Relaxed structures: Ti3Cu3O

In Ti3Cu3O, one Cu atom in 12 (12-fold site) was replaced by Al, Ge or In. All runs used one cell of 28 atoms, in which the atoms and the lattice relaxed.

Ti3Cu3O (Fd-3m), relaxed in HSE03:
{"group": "Fd-3m", "origin": 2, "cell": {"a": 11.207}, "sites": [["Cu", "16c", 0, 0, 0], ["Cu", "32e", 0.0403, 0.0403, 0.2097], ["O", "16d", 0, 0, 0.5], ["Ti", "48f", 0.0571, 0.375, 0.875]]}

Al substituting for Cu (12-fold site) in Ti3Cu3O (Fd-3m), 1 in 12, relaxed in r2SCAN:
{"group": "R3m", "cell": {"a": 7.899, "c": 19.392}, "sites": [["Al", "3a", 0, 0, 0.1737], ["Cu", "3a", 0, 0, 0.3748], ["Cu", "3a", 0, 0, 0.5841], ["Cu", "9b", 0.1093, 0.5546, 0.1383], ["Cu", "9b", 0.1679, 0.3358, 0.2089], ["Cu", "9b", 0.2195, 0.439, 0.9457], ["O", "3a", 0, 0, 0.8748], ["O", "9b", 0.001, 0.5005, 0.3736], ["Ti", "9b", 0.0862, 0.5431, 0.4774], ["Ti", "9b", 0.0875, 0.5437, 0.7304], ["Ti", "9b", 0.2074, 0.4148, 0.3533], ["Ti", "9b", 0.2076, 0.4152, 0.6033]]}

Al substituting for Cu (12-fold site) in Ti3Cu3O (Fd-3m), 1 in 12, relaxed in PBEsol:
{"group": "R3m", "cell": {"a": 7.853, "c": 19.279}, "sites": [["Al", "3a", 0, 0, 0.1731], ["Cu", "3a", 0, 0, 0.3748], ["Cu", "3a", 0, 0, 0.5845], ["Cu", "9b", 0.1087, 0.5543, 0.1383], ["Cu", "9b", 0.1679, 0.3359, 0.2089], ["Cu", "9b", 0.2194, 0.4388, 0.9458], ["O", "3a", 0, 0, 0.875], ["O", "9b", 0.0006, 0.5003, 0.3738], ["Ti", "9b", 0.0874, 0.5437, 0.7297], ["Ti", "9b", 0.0874, 0.5437, 0.4773], ["Ti", "9b", 0.2079, 0.4158, 0.3535], ["Ti", "9b", 0.208, 0.4159, 0.6036]]}

Al substituting for Cu (12-fold site) in Ti3Cu3O (Fd-3m), 1 in 12, relaxed in HSE03:
{"group": "R3m", "cell": {"a": 7.931, "c": 19.494}, "sites": [["Al", "3a", 0, 0, 0.1724], ["Cu", "3a", 0, 0, 0.3748], ["Cu", "3a", 0, 0, 0.5838], ["Cu", "9b", 0.108, 0.554, 0.138], ["Cu", "9b", 0.1676, 0.3352, 0.2088], ["Cu", "9b", 0.2193, 0.4387, 0.9457], ["O", "3a", 0, 0, 0.8747], ["O", "9b", 0.0012, 0.5006, 0.3738], ["Ti", "9b", 0.0912, 0.5456, 0.4764], ["Ti", "9b", 0.0945, 0.5473, 0.7284], ["Ti", "9b", 0.2111, 0.4223, 0.6051], ["Ti", "9b", 0.2119, 0.4238, 0.3552]]}

Al substituting for Cu (12-fold site) in Ti3Cu3O (Fd-3m), 1 in 12, relaxed in HSE06:
{"group": "R3m", "cell": {"a": 7.925, "c": 19.491}, "sites": [["Al", "3a", 0, 0, 0.1725], ["Cu", "3a", 0, 0, 0.3747], ["Cu", "3a", 0, 0, 0.5836], ["Cu", "9b", 0.1077, 0.5538, 0.138], ["Cu", "9b", 0.1676, 0.3351, 0.2088], ["Cu", "9b", 0.2191, 0.4382, 0.9458], ["O", "3a", 0, 0, 0.8747], ["O", "9b", 0.0013, 0.5006, 0.3738], ["Ti", "9b", 0.0915, 0.5457, 0.4763], ["Ti", "9b", 0.095, 0.5475, 0.7285], ["Ti", "9b", 0.2112, 0.4224, 0.6051], ["Ti", "9b", 0.2124, 0.4247, 0.3552]]}

Ge substituting for Cu (12-fold site) in Ti3Cu3O (Fd-3m), 1 in 12, relaxed in r2SCAN:
{"group": "R3m", "cell": {"a": 7.903, "c": 19.328}, "sites": [["Cu", "3a", 0, 0, 0.4163], ["Cu", "3a", 0, 0, 0.625], ["Cu", "9b", 0.1065, 0.5533, 0.3874], ["Cu", "9b", 0.1669, 0.3337, 0.4578], ["Cu", "9b", 0.2216, 0.4431, 0.1944], ["Ge", "3a", 0, 0, 0.8321], ["O", "3a", 0, 0, 0.1251], ["O", "9b", 0.1669, 0.3338, 0.9593], ["Ti", "9b", 0.0812, 0.5406, 0.7299], ["Ti", "9b", 0.082, 0.541, 0.9793], ["Ti", "9b", 0.2076, 0.4152, 0.6041], ["Ti", "9b", 0.2096, 0.4192, 0.855]]}

Ge substituting for Cu (12-fold site) in Ti3Cu3O (Fd-3m), 1 in 12, relaxed in PBEsol:
{"group": "R3m", "cell": {"a": 7.853, "c": 19.228}, "sites": [["Cu", "3a", 0, 0, 0.416], ["Cu", "3a", 0, 0, 0.6249], ["Cu", "9b", 0.106, 0.553, 0.3873], ["Cu", "9b", 0.1669, 0.3337, 0.4578], ["Cu", "9b", 0.2213, 0.4426, 0.1944], ["Ge", "3a", 0, 0, 0.8323], ["O", "3a", 0, 0, 0.125], ["O", "9b", 0.1668, 0.3336, 0.9593], ["Ti", "9b", 0.0815, 0.5408, 0.7298], ["Ti", "9b", 0.0821, 0.541, 0.9793], ["Ti", "9b", 0.2079, 0.4157, 0.6042], ["Ti", "9b", 0.2098, 0.4197, 0.8552]]}

Ge substituting for Cu (12-fold site) in Ti3Cu3O (Fd-3m), 1 in 12, relaxed in HSE03:
{"group": "R3m", "cell": {"a": 7.935, "c": 19.425}, "sites": [["Cu", "3a", 0, 0, 0.4159], ["Cu", "3a", 0, 0, 0.6246], ["Cu", "9b", 0.1068, 0.5534, 0.3875], ["Cu", "9b", 0.1672, 0.3345, 0.458], ["Cu", "9b", 0.221, 0.4419, 0.1944], ["Ge", "3a", 0, 0, 0.8333], ["O", "3a", 0, 0, 0.125], ["O", "9b", 0.1671, 0.3342, 0.9592], ["Ti", "9b", 0.0878, 0.5439, 0.7284], ["Ti", "9b", 0.0891, 0.5446, 0.9771], ["Ti", "9b", 0.2118, 0.4235, 0.6065], ["Ti", "9b", 0.2121, 0.4242, 0.856]]}

Ge substituting for Cu (12-fold site) in Ti3Cu3O (Fd-3m), 1 in 12, relaxed in HSE06:
{"group": "R3m", "cell": {"a": 7.929, "c": 19.414}, "sites": [["Cu", "3a", 0, 0, 0.416], ["Cu", "3a", 0, 0, 0.6246], ["Cu", "9b", 0.1066, 0.5533, 0.3874], ["Cu", "9b", 0.1673, 0.3347, 0.458], ["Cu", "9b", 0.2209, 0.4417, 0.1944], ["Ge", "3a", 0, 0, 0.8332], ["O", "3a", 0, 0, 0.125], ["O", "9b", 0.1672, 0.3344, 0.9591], ["Ti", "9b", 0.0876, 0.5438, 0.7284], ["Ti", "9b", 0.0896, 0.5448, 0.977], ["Ti", "9b", 0.212, 0.4239, 0.6066], ["Ti", "9b", 0.2123, 0.4246, 0.8561]]}

In substituting for Cu (12-fold site) in Ti3Cu3O (Fd-3m), 1 in 12, relaxed in r2SCAN:
{"group": "R3m", "cell": {"a": 7.937, "c": 19.603}, "sites": [["Cu", "3a", 0, 0, 0.375], ["Cu", "3a", 0, 0, 0.5863], ["Cu", "9b", 0.1098, 0.5549, 0.1382], ["Cu", "9b", 0.1723, 0.3446, 0.2119], ["Cu", "9b", 0.2192, 0.4383, 0.9468], ["In", "3a", 0, 0, 0.1698], ["O", "3a", 0, 0, 0.8752], ["O", "9b", 0.001, 0.5005, 0.3738], ["Ti", "9b", 0.0801, 0.54, 0.7262], ["Ti", "9b", 0.0925, 0.5463, 0.4764], ["Ti", "9b", 0.2082, 0.4164, 0.6036], ["Ti", "9b", 0.2087, 0.4173, 0.3543]]}

In substituting for Cu (12-fold site) in Ti3Cu3O (Fd-3m), 1 in 12, relaxed in PBEsol:
{"group": "R3m", "cell": {"a": 7.886, "c": 19.486}, "sites": [["Cu", "3a", 0, 0, 0.375], ["Cu", "3a", 0, 0, 0.5868], ["Cu", "9b", 0.1093, 0.5547, 0.1381], ["Cu", "9b", 0.1722, 0.3445, 0.2119], ["Cu", "9b", 0.2191, 0.4382, 0.9467], ["In", "3a", 0, 0, 0.1691], ["O", "3a", 0, 0, 0.8754], ["O", "9b", 0.0005, 0.5003, 0.3739], ["Ti", "9b", 0.08, 0.54, 0.726], ["Ti", "9b", 0.0928, 0.5464, 0.4765], ["Ti", "9b", 0.2084, 0.4167, 0.6037], ["Ti", "9b", 0.2087, 0.4175, 0.3545]]}

In substituting for Cu (12-fold site) in Ti3Cu3O (Fd-3m), 1 in 12, relaxed in HSE03:
{"group": "R3m", "cell": {"a": 7.959, "c": 19.78}, "sites": [["Cu", "3a", 0, 0, 0.3753], ["Cu", "3a", 0, 0, 0.5869], ["Cu", "9b", 0.1091, 0.5546, 0.1381], ["Cu", "9b", 0.1724, 0.3447, 0.2122], ["Cu", "9b", 0.2193, 0.4386, 0.9469], ["In", "3a", 0, 0, 0.1697], ["O", "3a", 0, 0, 0.8751], ["O", "9b", 0.0017, 0.5009, 0.3738], ["Ti", "9b", 0.0914, 0.5457, 0.7238], ["Ti", "9b", 0.0969, 0.5485, 0.4753], ["Ti", "9b", 0.2114, 0.4228, 0.6048], ["Ti", "9b", 0.2123, 0.4246, 0.3562]]}

In substituting for Cu (12-fold site) in Ti3Cu3O (Fd-3m), 1 in 12, relaxed in HSE06:
{"group": "R3m", "cell": {"a": 7.951, "c": 19.784}, "sites": [["Cu", "3a", 0, 0, 0.3753], ["Cu", "3a", 0, 0, 0.5869], ["Cu", "9b", 0.1089, 0.5544, 0.138], ["Cu", "9b", 0.1724, 0.3447, 0.2122], ["Cu", "9b", 0.219, 0.4381, 0.947], ["In", "3a", 0, 0, 0.1699], ["O", "3a", 0, 0, 0.8752], ["O", "9b", 0.0019, 0.501, 0.3739], ["Ti", "9b", 0.0925, 0.5462, 0.7237], ["Ti", "9b", 0.0972, 0.5486, 0.4753], ["Ti", "9b", 0.2113, 0.4225, 0.6047], ["Ti", "9b", 0.2126, 0.4253, 0.3562]]}
